Monoclinic Cs2BeO2 from first principles

The starting structure is a calculated one from the Alexandria database (agm005817784).

Structure relaxed by HSE06 in the program VASP. Also run on that structure: LAK (VASP). Relaxed separately: r2SCAN (VASP) and the machine-learned potential MACE-MPA-0.

Computing times, on virtual CPUs of a shared Intel Xeon server
Method | k-points | One run
HSE06 (VASP) | 2×2×2 | 11 min on 2 CPUs
r2SCAN (VASP) | 5×5×4 | 5.2 min on 2 CPUs
LAK (VASP) | 5×5×4 | 11 min on 1 CPU
HSEsol (VASP) | 3×3×2 | 2.7 min on 8 CPUs
MACE-MPA-0 | n/a | under 1 s on 1 CPU
One run is the wall time to compute the 10-atom cell from scratch, at fixed geometry with those k-points, plus any analysis of its bands, orbitals and charges, which differs between methods. Semilocal runs correct the energies, forces and stresses of HSE06 (VASP) for a coarse k-mesh, and a single run's time leaves them out.

The HSE06 k-mesh is coarse, which can put its gap about 0.1 eV off.

Property | Method and value
Band gap (eV) | HSE06 gives 3.75, r2SCAN gives 2.96, LAK gives 2.75
Formation energy (eV/atom) | HSE06 gives −1.826, r2SCAN gives −1.983, MACE-MPA-0 gives −1.881
Volume per atom (Å³) | HSE06 gives 23.46, r2SCAN gives 23.09, MACE-MPA-0 gives 24.45
Harmonic-mean electron mass (m_e) | r2SCAN gives 0.421, LAK gives 0.429
Harmonic-mean hole mass (m_e) | r2SCAN gives 4.30, LAK gives 4.52

In HSE06 the gap is indirect; the valence edge is mainly O p; the conduction edge is mainly Cs s and O s.

At 0 K, MACE-MPA-0 finds almost no stiffness against one strain.

Monoclinic, C2/m (No. 12), with a = 12.467 Å, b = 5.984 Å, c = 8.645 Å, β = 133.3°
Be 4i (0.5291, 0, 0.415)
O 4i (0.3697, 0, 0.332), 4i (0.5762, 0, 0.295)
Cs 4i (0.1265, 0, 0.309), 4i (0.7145, 0, 0.113)